Relaxed structures: BiRuO3

In BiRuO3, one Bi atom in 6 was replaced by Sn or Pb. All runs used one cell of 30 atoms, in which the atoms and the lattice relaxed.

Pb substituting for Bi in BiRuO3 (R3c), 1 in 6, relaxed in PBEsol (VASP):
30
Lattice="-2.8561 4.947 0 2.8561 4.947 0 0 0 -12.6196" pbc="T T T"
Ru 0 6.596 -11.881
O 1.306 5.236 -11.09
O -1.831 6.145 -11.09
O 0.525 8.407 -11.09
Bi 0 3.298 -10.872
Ru 0 0 -9.823
O -0.525 1.807 -9.012
O 1.553 3.589 -9.012
O -1.028 4.498 -9.012
Bi 0 6.596 -8.782
Ru 0 3.298 -7.73
O 0.454 5.074 -6.872
O -1.544 6.964 -6.872
O 1.091 7.749 -6.872
Pb 0 0 -6.692
Ru 0 6.596 -5.65
O -1.106 5.377 -4.49
O 1.608 6.247 -4.49
O -0.502 8.163 -4.49
Bi 0 3.298 -4.381
Ru 0 0 -3.5
O 0.489 1.783 -2.591
O -1.557 3.632 -2.591
O 1.067 4.479 -2.591
Bi 0 6.596 -2.448
Ru 0 3.298 -1.304
O -0.517 5.108 -0.531
O 1.547 6.892 -0.531
O -1.03 7.787 -0.531
Bi 0 0 -0.337
